Relaxed structures: LiNbIrAl

Films of LiNbIrAl with (110) faces were cut to different thicknesses. Each has the bulk's composition, and bare surfaces. The in-plane lattice was held at the bulk's, and all atoms relaxed.

LiNbIrAl (F-43m), relaxed in r2SCAN+SOC:
{"group": "F-43m", "cell": {"a": 6.138}, "sites": [["Al", "4d", 0.25, 0.25, 0.75], ["Ir", "4b", 0, 0, 0.5], ["Li", "4a", 0, 0, 0], ["Nb", "4c", 0.25, 0.25, 0.25]]}

The (110) surface of LiNbIrAl (F-43m), 4.3 Å film, relaxed in r2SCAN:
8
Lattice="6.1392 0 0 0 4.3411 0 0 0 15.1607" pbc="T T F"
Li 2.849 2.171 6.056
Nb 4.865 0 6.439
Al 1.385 0 6.749
Ir 0.109 2.171 6.815
Ir 3.179 0 8.346
Al 4.455 2.171 8.411
Nb 1.795 2.171 8.722
Li 5.919 0 9.104

The (110) surface of LiNbIrAl (F-43m), 4.3 Å film, relaxed in PBEsol:
8
Lattice="6.1114 0 0 0 4.3214 0 0 0 15.1607" pbc="T T F"
Li 2.861 2.161 6.055
Nb 4.816 0 6.47
Al 1.391 0 6.712
Ir 0.099 2.161 6.796
Ir 3.155 0 8.364
Al 4.447 2.161 8.449
Nb 1.76 2.161 8.69
Li 5.917 0 9.106

The (110) surface of LiNbIrAl (F-43m), 4.3 Å film, relaxed in r2SCAN+SOC:
8
Lattice="6.1375 0 0 0 4.3399 0 0 0 15.1607" pbc="T T F"
Li 2.847 2.17 6.05
Nb 4.862 0 6.439
Al 1.388 0 6.747
Ir 0.11 2.17 6.81
Ir 3.179 0 8.351
Al 4.456 2.17 8.414
Nb 1.793 2.17 8.721
Li 5.916 0 9.111

The (110) surface of LiNbIrAl (F-43m), 6.5 Å film, relaxed in r2SCAN:
12
Lattice="6.1392 0 0 0 4.3411 0 0 0 17.3214" pbc="T T F"
Li 2.67 2.171 5.353
Al 1.548 0 6.532
Nb 4.667 0 6.548
Ir 0.053 2.171 6.691
Li 0.086 0 8.661
Ir 3.259 0 8.661
Nb 1.722 2.171 8.661
Al 4.682 2.171 8.661
Ir 0.053 2.171 10.63
Al 1.548 0 10.79
Nb 4.667 0 10.773
Li 2.67 2.171 11.969

The (110) surface of LiNbIrAl (F-43m), 6.5 Å film, relaxed in PBEsol:
12
Lattice="6.1114 0 0 0 4.3214 0 0 0 17.3214" pbc="T T F"
Li 2.72 2.161 5.445
Al 1.522 0 6.541
Nb 4.643 0 6.556
Ir 0.04 2.161 6.698
Li 0.074 0 8.661
Ir 3.231 0 8.661
Nb 1.711 2.161 8.661
Al 4.637 2.161 8.661
Ir 0.04 2.161 10.624
Al 1.522 0 10.781
Nb 4.643 0 10.765
Li 2.72 2.161 11.876

The (110) surface of LiNbIrAl (F-43m), 6.5 Å film, relaxed in r2SCAN+SOC:
12
Lattice="6.1375 0 0 0 4.3399 0 0 0 17.3214" pbc="T T F"
Li 2.673 2.17 5.346
Al 1.545 0 6.536
Nb 4.666 0 6.547
Ir 0.054 2.17 6.686
Li 0.084 0 8.661
Ir 3.255 0 8.661
Nb 1.724 2.17 8.661
Al 4.679 2.17 8.661
Ir 0.054 2.17 10.636
Al 1.545 0 10.786
Nb 4.666 0 10.774
Li 2.673 2.17 11.976

The (110) surface of LiNbIrAl (F-43m), 8.6 Å film, relaxed in r2SCAN:
16
Lattice="6.1392 0 0 0 4.3411 0 0 0 19.4821" pbc="T T F"
Li 2.609 2.171 5.272
Al 1.522 0 6.515
Nb 4.624 0 6.571
Ir 0.009 2.171 6.675
Nb 1.694 2.171 8.555
Li 0.073 0 8.703
Ir 3.213 0 8.693
Al 4.674 2.171 8.668
Al 1.604 0 10.814
Ir 0.143 2.171 10.789
Li 3.143 2.171 10.779
Nb 4.764 0 10.927
Ir 3.078 0 12.807
Nb 1.554 2.171 12.911
Al 4.592 2.171 12.968
Li 5.679 0 14.21

The (110) surface of LiNbIrAl (F-43m), 8.6 Å film, relaxed in PBEsol:
16
Lattice="6.1114 0 0 0 4.3214 0 0 0 19.4821" pbc="T T F"
Li 2.695 2.161 5.373
Al 1.496 0 6.526
Nb 4.593 0 6.597
Ir 6.103 2.161 6.68
Nb 1.675 2.161 8.559
Li 0.064 0 8.712
Ir 3.182 0 8.706
Al 4.637 2.161 8.67
Al 1.582 0 10.812
Ir 0.126 2.161 10.776
Li 3.119 2.161 10.77
Nb 4.73 0 10.923
Ir 3.048 0 12.803
Nb 1.538 2.161 12.885
Al 4.552 2.161 12.956
Li 5.751 0 14.109

The (110) surface of LiNbIrAl (F-43m), 8.6 Å film, relaxed in r2SCAN+SOC:
16
Lattice="6.1375 0 0 0 4.3399 0 0 0 19.4821" pbc="T T F"
Li 2.612 2.17 5.268
Al 1.524 0 6.517
Nb 4.624 0 6.573
Ir 0.01 2.17 6.67
Nb 1.69 2.17 8.557
Li 0.072 0 8.705
Ir 3.208 0 8.694
Al 4.672 2.17 8.665
Al 1.604 0 10.817
Ir 0.14 2.17 10.789
Li 3.141 2.17 10.777
Nb 4.759 0 10.925
Ir 3.079 0 12.812
Nb 1.555 2.17 12.909
Al 4.593 2.17 12.966
Li 5.681 0 14.214

The (110) surface of LiNbIrAl (F-43m), 10.8 Å film, relaxed in r2SCAN:
20
Lattice="6.1392 0 0 0 4.3411 0 0 0 21.6428" pbc="T T F"
Li 2.604 2.171 5.284
Al 1.496 0 6.502
Nb 4.608 0 6.553
Ir 6.135 2.171 6.669
Nb 1.658 2.171 8.573
Li 0.074 0 8.685
Ir 3.183 0 8.671
Al 4.66 2.171 8.667
Al 1.599 0 10.821
Nb 4.692 0 10.821
Ir 0.094 2.171 10.821
Li 3.104 2.171 10.821
Li 0.074 0 12.958
Ir 3.183 0 12.972
Al 4.66 2.171 12.976
Nb 1.658 2.171 13.07
Ir 6.135 2.171 14.973
Al 1.496 0 15.141
Nb 4.608 0 15.09
Li 2.604 2.171 16.358

The (110) surface of LiNbIrAl (F-43m), 10.8 Å film, relaxed in PBEsol:
20
Lattice="6.1114 0 0 0 4.3214 0 0 0 21.6428" pbc="T T F"
Li 2.684 2.161 5.379
Al 1.473 0 6.522
Nb 4.587 0 6.576
Ir 6.091 2.161 6.681
Nb 1.644 2.161 8.584
Li 0.068 0 8.699
Ir 3.153 0 8.683
Al 4.627 2.161 8.678
Al 1.581 0 10.821
Nb 4.659 0 10.821
Ir 0.083 2.161 10.821
Li 3.08 2.161 10.821
Li 0.068 0 12.944
Ir 3.153 0 12.96
Al 4.627 2.161 12.965
Nb 1.644 2.161 13.058
Ir 6.091 2.161 14.962
Al 1.473 0 15.121
Nb 4.587 0 15.067
Li 2.684 2.161 16.264

The (110) surface of LiNbIrAl (F-43m), 10.8 Å film, relaxed in r2SCAN+SOC:
20
Lattice="6.1375 0 0 0 4.3399 0 0 0 21.6428" pbc="T T F"
Li 2.605 2.17 5.279
Al 1.496 0 6.507
Nb 4.609 0 6.553
Ir 6.132 2.17 6.667
Nb 1.657 2.17 8.576
Li 0.074 0 8.686
Ir 3.179 0 8.67
Al 4.658 2.17 8.665
Al 1.599 0 10.821
Nb 4.689 0 10.821
Ir 0.093 2.17 10.821
Li 3.105 2.17 10.821
Li 0.074 0 12.956
Ir 3.179 0 12.972
Al 4.658 2.17 12.978
Nb 1.657 2.17 13.066
Ir 6.132 2.17 14.976
Al 1.496 0 15.135
Nb 4.609 0 15.09
Li 2.605 2.17 16.364
